Computed properties of Ta7Ge (I4/mmm)

Ta7Ge was built from V7Ge (I4/mmm) by replacing V by Ta.

We optimised the atoms and lattice with plane-wave PBEsol in Quantum ESPRESSO, keeping the symmetry. For comparison we relaxed it with the machine-learned potential PET-OMat-S.

Computing times, on virtual CPUs of a shared Intel Xeon server
Method | k-points | One run
PBEsol (Quantum ESPRESSO) | 10×10×10 | 3.8 min on 8 CPUs
PET-OMat-S | n/a | under 1 s on 1 CPU
One run is the wall time to compute the 8-atom cell from scratch, at fixed geometry with those k-points, plus any analysis of its bands, orbitals and charges, which differs between methods.

The density of states is a broadened average over interpolated bands, and can be 20% or more from the value at the Fermi level itself.

The crystal is tetragonal (I4/mmm). Its primitive cell in extended XYZ format, in Å:
8
Lattice="-4.6122 0 0 0 4.6122 0 2.3061 -2.3061 -6.5191" pbc="T T T"
Ta 0 0 0
Ta -2.306 2.306 -3.294
Ta 0 0 -3.226
Ta -2.306 0 -4.871
Ta 0 2.306 -1.648
Ta 0 2.306 -4.871
Ta -2.306 0 -1.648
Ge -2.306 2.306 0

At 0 K, PET-OMat-S finds no imaginary vibration in a supercell of 64 atoms.

Property | Method and value
Formation energy (eV/atom) | PBEsol gives −0.018, PET-OMat-S gives −0.009
Volume per atom (Å³) | PBEsol gives 17.34, PET-OMat-S gives 17.97
Bulk modulus (GPa) | PET-OMat-S gives 176
Density of states at E_F (states/eV per atom) | PBEsol gives 1.01

It has no band gap in PBEsol, and the states at the Fermi level are mainly Ta d.